Monoclinic FeZrVO6 from first principles

The starting structure is that of PbV2O6 (C2/m), with the V on one of its sites replaced by Fe, and Pb replaced by Zr.

Method
VASP relaxed the atoms and the lattice in PBE+U, with PBE PAW potentials (O, V_pv, Fe_pv, Zr_sv), a 520 eV cutoff, Gaussian smearing of 0.05 eV, U = 3.25 eV on V d, U = 5.3 eV on Fe d and 7×7×3 k-points along the computed cell's own vectors. r2SCAN was run once at that geometry, with no U, from the same starting spins. The spins are collinear and spin–orbit coupling is left out, so no moment has an orbital part. An atom's moment is the part within a sphere round it, so the atoms' moments needn't add up to the cell's. In a test, such moments on V to Ni lay typically 0.2 to 0.4 μB from measured ordered moments. In a test, a search of spin orders like the one below ended with antiparallel spins for three in four known antiferromagnets, and with parallel ones for seven in eight ferromagnets.

Computing times, on virtual CPUs of a shared server
Method | k-points | Work | Runs | Total CPU time
PBE+U (VASP) | 7×7×3 | 1 cell of 18 atoms, relaxed | 5 | 3.8 h
r2SCAN (VASP) | 7×7×3 | 1 cell of 18 atoms, fixed geometry | 1 | 71 min
A total includes any relaxation, mostly from another method's geometry, and further runs for band edges, spin states, other properties or references, whose cells and meshes can differ.

A machine-learned potential finds that the relaxed structure, once disturbed, distorts and gains about 52 meV per atom or more. The atoms moved far, or the cell changed much in shape, as it relaxed. So its bonds may not be those of the starting structure. The PBE+U formation energy is against the pure elements, each relaxed by the same method but with no U on V or Fe. It includes the fitted corrections of Wang et al. (2021) that the Materials Project uses: −0.687 eV for each O, −1.700 eV for each V and −2.256 eV for each Fe. In a test on known compounds, such values lay typically 0.05 eV per atom from measured enthalpies, and over 0.18 in one case of ten. It doesn't show whether the crystal is stable against other compounds.

Results
Net spin moment of the 18-atom cell: PBE+U gives 0.00 μB, r2SCAN gives 0.00 μB
Formation energy: PBE+U gives −2.553 eV/atom
Volume: PBE+U gives 15.56 Å³ per atom

In PBE+U the state given has antiparallel spins that cancel, and a gap at the computed k-points. Its spins started with sizes of 5 μB on Fe. The crystal was first relaxed from a start with parallel spins, and one other pattern of signs was then tried at that geometry. That lay 1 meV per atom of Fe below the first state, so it was relaxed in its turn and is the one given. The first had parallel spins, with a net moment of 10.00 μB for this cell. So small a difference leaves the true order open. The relaxation kept the symmetry of the atoms and their starting spins. Any distortions of under 0.02 Å were then averaged out.

Structure
The crystal is monoclinic (C2/m). Its 18-atom cell in fractional coordinates:
a, b, c = 3.379, 8.823, 10.106 Å; α, β, γ = 108.38°, 90°, 101.04°
O 0.6762 0.3524 0.7676
O 0.3238 0.6476 0.2324
O 0.9346 0.8692 0.2641
O 0.0654 0.1308 0.7359
O 0.6053 0.2106 0.9824
O 0.3947 0.7894 0.0176
O 0.1372 0.2743 0.4884
O 0.8628 0.7257 0.5116
O 0.4574 0.9148 0.7701
O 0.6992 0.3985 0.2953
O 0.3008 0.6015 0.7047
O 0.5426 0.0852 0.2299
V 0.573 0.146 0.8129
V 0.427 0.854 0.1871
Fe 0.8146 0.6293 0.3171
Fe 0.1854 0.3707 0.6829
Zr 0.8761 0.7522 0.7032
Zr 0.1239 0.2478 0.2968

Spin moments in μB, in the same order of atoms:
PBE+U: −0.19 0.19 0.04 −0.04 0.00 0.00 −0.11 0.11 0.00 0.09 −0.09 0.00 −0.04 0.04 4.28 −4.28 0.02 −0.02
r2SCAN: −0.26 0.26 0.04 −0.04 0.00 0.00 −0.15 0.15 −0.01 0.13 −0.13 0.01 −0.05 0.05 4.08 −4.08 0.02 −0.02